Relaxed structures: Cd2HgSeTe2

In Cd2HgSeTe2, a fraction x of the Cd atoms was replaced by Mg. Every composition used one cell of 12 atoms with 4 of these sites, and the atoms and the lattice relaxed.

Cd2HgSeTe2 (P1), relaxed in HSE06 (our DFT code):
12
Lattice="-6.4153 -4.5504 0.0014 6.4145 -4.5493 -0.0014 3.2048 2.2752 6.8161" pbc="T T T"
Te -1.617 -6.825 0.026
Te -1.617 -2.275 0.026
Hg 0.053 -4.551 0.089
Hg 0.053 -0.001 0.089
Cd 3.072 -6.824 2.28
Se 1.626 -4.549 2.276
Cd 3.073 -2.275 2.28
Se 1.626 0.001 2.276
Cd 0.068 -4.55 4.436
Cd 0.069 0 4.436
Te -1.607 -2.274 4.527
Te 4.808 -2.274 4.526

Cd2HgSeTe2 (started in P1), relaxed in r2SCAN (our DFT code):
{"group": "Cm", "cell": {"a": 15.06, "b": 4.55, "c": 6.407, "beta": 115.16}, "sites": [["Cd", "2a", 0.1749, 0.5, 0.6862], ["Cd", "2a", 0.3325, 0, 0.3109], ["Hg", "2a", 0.4934, 0.5, 0.0018], ["Se", "2a", 0.3327, 0.5, 0.0874], ["Te", "2a", 0.1683, 0, 0.4188], ["Te", "2a", 0.498, 0, 0.7449]]}

Cd2HgSeTe2 (P1), relaxed in r2SCAN+D3(BJ) (our DFT code):
12
Lattice="-6.3664 -4.5249 0.0006 6.3663 -4.5248 -0.0007 3.1812 2.2625 6.7749" pbc="T T T"
Te -1.613 -6.787 0.027
Te -1.613 -2.262 0.027
Hg 0.054 -4.525 0.089
Hg 0.054 0 0.089
Cd 3.043 -6.788 2.269
Se 1.622 -4.525 2.266
Cd 3.043 -2.263 2.269
Se 1.622 0 2.266
Cd 0.071 -4.525 4.405
Cd 0.071 0 4.405
Te -1.59 -2.262 4.494
Te 4.776 -2.262 4.493

Cd2HgSeTe2 (P1), relaxed in PBEsol0 (our DFT code):
12
Lattice="-6.3219 -4.4886 0.0012 6.3208 -4.4871 -0.0012 3.1583 2.2443 6.7209" pbc="T T T"
Te -1.594 -6.732 0.025
Te -1.593 -2.245 0.025
Hg 0.054 -4.489 0.089
Hg 0.054 -0.001 0.089
Cd 3.025 -6.731 2.248
Se 1.603 -4.487 2.243
Cd 3.026 -2.244 2.248
Se 1.604 0.001 2.243
Cd 0.068 -4.487 4.374
Cd 0.068 0 4.374
Te -1.584 -2.243 4.464
Te 4.737 -2.242 4.462

Cd2HgSeTe2 (P1), relaxed in LDA (CP2K):
12
Lattice="-6.3125 -4.4752 -0.0002 6.3119 -4.4744 0 3.155 2.2377 6.7093" pbc="T T T"
Te -1.6 -6.712 0.02
Te -1.6 -2.237 0.02
Hg 0.059 -4.474 0.1
Hg 0.059 0.001 0.1
Cd 3.024 -6.712 2.243
Se 1.606 -4.475 2.242
Cd 3.024 -2.238 2.243
Se 1.607 0 2.242
Cd 0.067 -4.475 4.359
Cd 0.068 0 4.36
Te -1.582 -2.238 4.453
Te 4.73 -2.237 4.453

MgCd3Hg2Se2Te4 (P1), relaxed in r2SCAN (our DFT code):
12
Lattice="-6.3767 -4.5342 0.0018 6.3765 -4.5338 -0.0018 3.1851 2.2671 6.7935" pbc="T T T"
Te -1.613 -2.269 0.024
Te -1.637 -6.798 0.071
Hg 0.071 -4.544 0.068
Hg 0.049 0.01 0.103
Cd 3.057 -6.8 2.28
Se 1.651 -4.503 2.272
Mg 2.991 -2.268 2.271
Se 1.657 -0.031 2.278
Cd 0.086 -4.544 4.427
Cd 0.068 0.01 4.41
Te -1.589 -2.269 4.519
Te 4.76 -2.264 4.453

MgCd3Hg2Se2Te4 (P1), relaxed in r2SCAN+D3(BJ) (our DFT code):
12
Lattice="-6.3346 -4.5099 0.0027 6.3343 -4.5094 -0.0027 3.1631 2.2549 6.7522" pbc="T T T"
Te -1.603 -2.258 0.024
Te -1.628 -6.761 0.074
Hg 0.073 -4.52 0.067
Hg 0.049 0.011 0.104
Cd 3.035 -6.763 2.266
Se 1.642 -4.479 2.257
Mg 2.967 -2.256 2.256
Se 1.649 -0.032 2.264
Cd 0.086 -4.521 4.401
Te 4.726 -2.252 4.421
Cd 0.067 0.011 4.383
Te -1.579 -2.257 4.493

MgCd3Hg2Se2Te4 (P1), relaxed in LDA (CP2K):
12
Lattice="-6.2875 -4.476 0.0017 6.286 -4.4739 -0.0016 3.1407 2.2379 6.6942" pbc="T T T"
Te -1.583 -2.236 0.014
Te -1.61 -6.711 0.053
Hg 0.067 -4.48 0.086
Hg 0.059 0.011 0.109
Cd 3.031 -6.711 2.239
Se 1.613 -4.473 2.237
Mg 2.941 -2.246 2.236
Se 1.625 -0.006 2.241
Cd 0.065 0.011 4.344
Cd 0.075 -4.484 4.36
Te 4.693 -2.235 4.405
Te -1.565 -2.237 4.454

MgCdHgSeTe2 (P1), relaxed in HSE06 (our DFT code):
12
Lattice="-6.3442 -4.5218 0.0042 6.3442 -4.5218 -0.0042 3.1663 2.2609 6.7667" pbc="T T T"
Te -1.618 -6.783 0.07
Hg 0.066 -4.523 0.082
Te -1.618 -2.262 0.07
Hg 0.066 -0.001 0.082
Mg 2.984 -6.782 2.262
Se 1.673 -4.521 2.263
Mg 2.984 -2.26 2.262
Se 1.673 0.001 2.263
Cd 0.08 -4.522 4.406
Te 4.735 -2.261 4.449
Cd 0.08 0 4.406
Te -1.61 -2.261 4.453

MgCdHgSeTe2 (started in P1), relaxed in r2SCAN (our DFT code):
{"group": "Cm", "cell": {"a": 14.945, "b": 4.522, "c": 6.34, "beta": 115.02}, "sites": [["Cd", "2a", 0.1745, 0.5, 0.6884], ["Hg", "2a", 0.4942, 0.5, 0.0048], ["Mg", "2a", 0.3325, 0, 0.3018], ["Se", "2a", 0.3323, 0.5, 0.0974], ["Te", "2a", 0.1715, 0, 0.4192], ["Te", "2a", 0.4946, 0, 0.7384]]}

MgCdHgSeTe2 (started in P1), relaxed in r2SCAN+D3(BJ) (our DFT code):
{"group": "Cm", "cell": {"a": 14.849, "b": 4.499, "c": 6.295, "beta": 114.98}, "sites": [["Cd", "2a", 0.1745, 0.5, 0.6885], ["Hg", "2a", 0.4941, 0.5, 0.005], ["Mg", "2a", 0.3325, 0, 0.3012], ["Se", "2a", 0.3324, 0.5, 0.0981], ["Te", "2a", 0.1718, 0, 0.4192], ["Te", "2a", 0.4944, 0, 0.7379]]}

MgCdHgSeTe2 (P1), relaxed in PBEsol0 (our DFT code):
12
Lattice="-6.2604 -4.4774 0.0049 6.2602 -4.4771 -0.0049 3.1236 2.2387 6.6818" pbc="T T T"
Te -1.588 -6.717 0.064
Hg 0.066 -4.479 0.08
Te -1.588 -2.24 0.064
Hg 0.066 -0.001 0.08
Mg 2.937 -6.715 2.232
Se 1.64 -4.476 2.234
Mg 2.938 -2.237 2.232
Se 1.64 0.001 2.234
Cd 0.078 -4.477 4.355
Te -1.581 -2.239 4.403
Te 4.679 -2.239 4.398
Cd 0.078 0 4.355

Mg3CdHg2Se2Te4 (P1), relaxed in r2SCAN (our DFT code):
12
Lattice="-6.326 -4.5076 0.0023 6.3258 -4.5074 -0.0024 3.1591 2.2539 6.7457" pbc="T T T"
Te -1.642 -2.264 0.04
Te -1.63 -6.751 0.074
Hg 0.081 -4.504 0.074
Hg 0.045 -0.003 0.079
Mg 2.979 -6.77 2.264
Se 1.68 -4.508 2.263
Mg 2.968 -2.245 2.273
Se 1.646 0 2.301
Cd 0.067 -4.505 4.387
Te 4.755 -2.29 4.425
Te -1.581 -2.217 4.441
Mg 0.106 -0.002 4.362

Mg3CdHg2Se2Te4 (P1), relaxed in r2SCAN+D3(BJ) (our DFT code):
12
Lattice="-6.2818 -4.4845 0.0036 6.2816 -4.4842 -0.0037 3.1357 2.2423 6.7037" pbc="T T T"
Te -1.633 -2.253 0.041
Te -1.621 -6.716 0.077
Hg 0.083 -4.481 0.074
Hg 0.046 -0.004 0.081
Mg 2.955 -6.736 2.249
Se 1.672 -4.485 2.248
Mg 2.942 -2.233 2.258
Se 1.637 0 2.287
Mg 0.105 -0.003 4.336
Cd 0.065 -4.481 4.36
Te 4.721 -2.28 4.394
Te -1.572 -2.204 4.412

Mg2HgSeTe2 (P1), relaxed in HSE06 (our DFT code):
12
Lattice="-6.3047 -4.4981 0.0009 6.3047 -4.4981 -0.0009 3.15 2.249 6.7161" pbc="T T T"
Te -1.637 -6.748 0.038
Te -1.637 -2.25 0.038
Hg 0.057 -4.499 0.08
Hg 0.057 -0.001 0.08
Mg 2.975 -6.747 2.265
Se 1.64 -4.498 2.286
Mg 2.975 -2.249 2.265
Se 1.64 0 2.286
Mg 0.085 -4.498 4.341
Mg 0.085 0 4.341
Te -1.549 -2.249 4.423
Te 4.756 -2.249 4.422

Mg2HgSeTe2 (started in P1), relaxed in r2SCAN (our DFT code):
{"group": "Cm", "cell": {"a": 14.846, "b": 4.5, "c": 6.304, "beta": 115.11}, "sites": [["Hg", "2a", 0.4943, 0.5, 0.0036], ["Mg", "2a", 0.1769, 0.5, 0.6911], ["Mg", "2a", 0.3311, 0, 0.3021], ["Se", "2a", 0.3293, 0.5, 0.0904], ["Te", "2a", 0.1712, 0, 0.4266], ["Te", "2a", 0.497, 0, 0.7362]]}

Mg2HgSeTe2 (started in P1), relaxed in r2SCAN+D3(BJ) (our DFT code):
{"group": "Cm", "cell": {"a": 14.75, "b": 4.477, "c": 6.26, "beta": 115.07}, "sites": [["Hg", "2a", 0.4942, 0.5, 0.0037], ["Mg", "2a", 0.177, 0.5, 0.6911], ["Mg", "2a", 0.3311, 0, 0.3017], ["Se", "2a", 0.3292, 0.5, 0.0909], ["Te", "2a", 0.1714, 0, 0.4268], ["Te", "2a", 0.497, 0, 0.7357]]}
